Tetragonal MgCdCu2O4 from first principles

MgCdCu2O4 was modelled from MgCdSn2O4 (P4mm; itself made from SnO by substitution) by replacing Sn by Cu.

How was it computed?
The geometry is from r2SCAN+rVV10 (VASP, 520 eV cutoff) under symmetry constraints. Values from rev-vdW-DF2 (VASP) follow a separate relaxation.

Computing times, on virtual CPUs of a shared AMD EPYC server
Method | k-points | One run
r2SCAN+rVV10 (VASP) | 10×10×5 | 3.9 min on 6 CPUs
rev-vdW-DF2 (VASP) | 10×10×5 | 3.7 min on 1 CPU
One run is the wall time to compute the 8-atom cell from scratch, at fixed geometry with those k-points, plus any analysis of its bands, orbitals and charges, which differs between methods.

A machine-learned potential finds that this structure, once disturbed, distorts and gains at least 159 meV per atom. The density of states is a broadened average over interpolated bands, and can be 20% or more from the value at the Fermi level itself.

Where are the atoms?
The crystal is tetragonal (P4mm). Its primitive cell in extended XYZ format, in Å:
8
Lattice="3.893 0 0 0 3.893 0 0 0 6.6883" pbc="T T T"
O 1.946 0 0.097
O 0 1.946 0.097
O 1.946 0 3.544
O 0 1.946 3.544
Mg 0 0 0.022
Cd 1.946 1.946 2.483
Cu 0 0 3.746
Cu 1.946 1.946 6.531

What does the calculation predict?
Method | Formation energy (eV/atom) | Volume per atom (Å³) | Density of states at E_F (states/eV per atom)
r2SCAN+rVV10 | −1.159 | 12.67 | 0.23
rev-vdW-DF2 | −1.100 | 13.29 | 0.29

It has no band gap in r2SCAN+rVV10, and the states at the Fermi level are mainly Cu d and O p.